Relaxed structures: In4PN2Sb

Superlattices of In4PN2Sb and Ga4PN2Sb were built with (001) interfaces. Each has n planes of In and then n of Ga, and n was varied. Each stands free: its atoms and lattice relaxed, so the two kinds of layer share one in-plane lattice. The two pure crystals are given unstrained, in the same structure.

In2Ga2PN2Sb (C2), 1 + 1 superlattice, relaxed in PBEsol (VASP):
{"group": "C2", "cell": {"a": 7.557, "b": 10.479, "c": 5.268, "beta": 133.39}, "sites": [["Ga", "4c", 0.1711, 0.8702, 0.4079], ["In", "4c", 0.2359, 0.1325, 0.0619], ["N", "2a", 0, 0.9816, 0], ["N", "2b", 0, 0.7648, 0.5], ["P", "2b", 0, 0.2607, 0.5], ["Sb", "2a", 0, 0.4876, 0]]}

In2Ga2PN2Sb (P-4), 2 + 2 superlattice, relaxed in PBEsol (VASP):
{"group": "P-4", "cell": {"a": 5.398, "c": 10.42}, "sites": [["Ga", "4h", 0.233, 0.6716, 0.3925], ["In", "4h", 0.1764, 0.2619, 0.1303], ["N", "1a", 0, 0, 0], ["N", "1d", 0.5, 0.5, 0.5], ["N", "2g", 0, 0.5, 0.2774], ["P", "1b", 0, 0, 0.5], ["P", "1c", 0.5, 0.5, 0], ["Sb", "2g", 0, 0.5, 0.7255]]}

Ga4PN2Sb (I-4), relaxed in PBEsol (VASP):
{"group": "I-4", "cell": {"a": 5.18, "c": 9.937}, "sites": [["Ga", "8g", 0.1717, 0.2355, 0.8689], ["N", "2a", 0, 0, 0], ["N", "2d", 0, 0.5, 0.75], ["P", "2c", 0, 0.5, 0.25], ["Sb", "2b", 0, 0, 0.5]]}
